Relaxed structures: MgZnGa6

In MgZnGa6, every Mg atom was replaced by Ca, Ag, Cd or In. Each began in the structure of MgZnGa6, and the atoms and the lattice relaxed within its symmetry.

MgZnGa6 (P4/mmm), relaxed in PBEsol:
{"group": "P4/mmm", "cell": {"a": 4.019, "c": 8.566}, "sites": [["Ga", "1c", 0.5, 0.5, 0], ["Ga", "1d", 0.5, 0.5, 0.5], ["Ga", "4i", 0, 0.5, 0.2558], ["Mg", "1a", 0, 0, 0], ["Zn", "1b", 0, 0, 0.5]]}

MgZnGa6 (P4/mmm), relaxed in HSE06:
{"group": "P4/mmm", "cell": {"a": 4.104, "c": 8.531}, "sites": [["Ga", "1c", 0.5, 0.5, 0], ["Ga", "1d", 0.5, 0.5, 0.5], ["Ga", "4i", 0, 0.5, 0.2548], ["Mg", "1a", 0, 0, 0], ["Zn", "1b", 0, 0, 0.5]]}

CaZnGa6 (P4/mmm), unstable to distortion according to a learned potential, relaxed in PBEsol:
{"group": "P4/mmm", "cell": {"a": 4.501, "c": 7.227}, "sites": [["Ca", "1a", 0, 0, 0], ["Ga", "1c", 0.5, 0.5, 0], ["Ga", "1d", 0.5, 0.5, 0.5], ["Ga", "4i", 0, 0.5, 0.2841], ["Zn", "1b", 0, 0, 0.5]]}

CaZnGa6 (P4/mmm), unstable to distortion according to a learned potential, relaxed in HSE06:
{"group": "P4/mmm", "cell": {"a": 4.621, "c": 7.247}, "sites": [["Ca", "1a", 0, 0, 0], ["Ga", "1c", 0.5, 0.5, 0], ["Ga", "1d", 0.5, 0.5, 0.5], ["Ga", "4i", 0, 0.5, 0.2882], ["Zn", "1b", 0, 0, 0.5]]}

AgZnGa6 (P4/mmm), unstable to distortion according to a learned potential, relaxed in PBEsol:
{"group": "P4/mmm", "cell": {"a": 4.1, "c": 8.088}, "sites": [["Ag", "1a", 0, 0, 0], ["Ga", "1c", 0.5, 0.5, 0], ["Ga", "1d", 0.5, 0.5, 0.5], ["Ga", "4i", 0, 0.5, 0.2505], ["Zn", "1b", 0, 0, 0.5]]}

AgZnGa6 (P4/mmm), unstable to distortion according to a learned potential, relaxed in HSE06:
{"group": "P4/mmm", "cell": {"a": 4.156, "c": 8.268}, "sites": [["Ag", "1a", 0, 0, 0], ["Ga", "1c", 0.5, 0.5, 0], ["Ga", "1d", 0.5, 0.5, 0.5], ["Ga", "4i", 0, 0.5, 0.2499], ["Zn", "1b", 0, 0, 0.5]]}

CdZnGa6 (P4/mmm), unstable to distortion according to a learned potential, relaxed in PBEsol:
{"group": "P4/mmm", "cell": {"a": 4.156, "c": 8.249}, "sites": [["Cd", "1a", 0, 0, 0], ["Ga", "1c", 0.5, 0.5, 0], ["Ga", "1d", 0.5, 0.5, 0.5], ["Ga", "4i", 0, 0.5, 0.2624], ["Zn", "1b", 0, 0, 0.5]]}

CdZnGa6 (P4/mmm), unstable to distortion according to a learned potential, relaxed in HSE06:
{"group": "P4/mmm", "cell": {"a": 4.215, "c": 8.36}, "sites": [["Cd", "1a", 0, 0, 0], ["Ga", "1c", 0.5, 0.5, 0], ["Ga", "1d", 0.5, 0.5, 0.5], ["Ga", "4i", 0, 0.5, 0.2618], ["Zn", "1b", 0, 0, 0.5]]}

InZnGa6 (P4/mmm), unstable to distortion according to a learned potential, relaxed in PBEsol:
{"group": "P4/mmm", "cell": {"a": 4.064, "c": 8.852}, "sites": [["Ga", "1c", 0.5, 0.5, 0], ["Ga", "1d", 0.5, 0.5, 0.5], ["Ga", "4i", 0, 0.5, 0.268], ["In", "1a", 0, 0, 0], ["Zn", "1b", 0, 0, 0.5]]}

InZnGa6 (P4/mmm), unstable to distortion according to a learned potential, relaxed in HSE06:
{"group": "P4/mmm", "cell": {"a": 4.086, "c": 9.184}, "sites": [["Ga", "1c", 0.5, 0.5, 0], ["Ga", "1d", 0.5, 0.5, 0.5], ["Ga", "4i", 0, 0.5, 0.2682], ["In", "1a", 0, 0, 0], ["Zn", "1b", 0, 0, 0.5]]}

AgZnGa6 (P4/mmm), held on the lattice of MgZnGa6, relaxed in r2SCAN:
{"group": "P4/mmm", "cell": {"a": 4.03, "c": 8.561}, "sites": [["Ag", "1a", 0, 0, 0], ["Ga", "1c", 0.5, 0.5, 0], ["Ga", "1d", 0.5, 0.5, 0.5], ["Ga", "4i", 0, 0.5, 0.2522], ["Zn", "1b", 0, 0, 0.5]]}

AgZnGa6 (P4/mmm), held on the lattice of MgZnGa6, relaxed in PBEsol:
{"group": "P4/mmm", "cell": {"a": 4.019, "c": 8.566}, "sites": [["Ag", "1a", 0, 0, 0], ["Ga", "1c", 0.5, 0.5, 0], ["Ga", "1d", 0.5, 0.5, 0.5], ["Ga", "4i", 0, 0.5, 0.2502], ["Zn", "1b", 0, 0, 0.5]]}

AgZnGa6 (P4/mmm), held on the lattice of MgZnGa6, relaxed in HSE06:
{"group": "P4/mmm", "cell": {"a": 4.099, "c": 8.554}, "sites": [["Ag", "1a", 0, 0, 0], ["Ga", "1c", 0.5, 0.5, 0], ["Ga", "1d", 0.5, 0.5, 0.5], ["Ga", "4i", 0, 0.5, 0.25], ["Zn", "1b", 0, 0, 0.5]]}
